Ca4Ru2CoIrSn8 (Cm)

Ca4Ru2CoIrSn8 was modelled from Ca2RuIrSn4 (Amm2) by replacing 50% of the Ir by Co in an ordered pattern.

Method
Structure relaxed by r2SCAN in a DFT program. Also run on that structure: the hybrid HSE06. Relaxed separately: PBEsol.

Computing times, on virtual CPUs of a shared AMD EPYC server
Method | k-points | One run
r2SCAN | 6×6×6 | 4.8 min on 6 CPUs
PBEsol | 6×6×6 | 3.4 min on 2 CPUs
r2SCAN (second run) | 6×6×6 | 4.4 min on 2 CPUs
HSE06 | 6×6×6 | 3.3 min on 16 CPUs
One run is the wall time to compute the 16-atom cell from scratch, at fixed geometry with those k-points, plus any analysis of its bands, orbitals and charges, which differs between methods.

The properties listed below are for a state with no moment on Co. HSE06 tends to make a metal's bands too wide and its moments too large, so a GGA is often nearer to measurement. The density of states is a broadened average over interpolated bands, and can be 20% or more from the value at the Fermi level itself.

Structure
data_Ca4Ru2CoIrSn8
_symmetry_space_group_name_H-M 'Cm'
_symmetry_Int_Tables_number 8
_cell_length_a 8.578
_cell_length_b 15.004
_cell_length_c 5.873
_cell_angle_alpha 90
_cell_angle_beta 111.43
_cell_angle_gamma 90
loop_
_atom_site_label
_atom_site_fract_x
_atom_site_fract_y
_atom_site_fract_z
Ca1 0.2512 0.2469 0.0045
Ca2 0.3153 0 0.2645
Ca3 0.8159 0 0.2609
Ru1 0.3895 0.2496 0.5582
Sn1 0.1082 0.3548 0.4313
Sn2 0.106 0.1497 0.4259
Sn3 0.4667 0.0996 0.8387
Sn4 0.4524 0.4001 0.8373
Co1 0.678 0 0.7106
Ir1 0.1765 0 0.7072

Stability
At 0 K, PBEsol finds no imaginary vibration at the zone centre.

Properties
Formation energy (eV/atom): r2SCAN gives −0.455, PBEsol gives −0.484
Volume per atom (Å³): r2SCAN gives 21.99, PBEsol gives 21.46
Bulk modulus (GPa): PBEsol gives 80
Density of states within 0.4 eV of E_F (states/eV per atom): r2SCAN gives 0.48, HSE06 gives 0.38, PBEsol gives 0.52
Shear modulus (GPa): PBEsol gives 41
Debye temperature from elasticity (K): PBEsol gives 278

It has no band gap in r2SCAN. It has none in HSE06 either.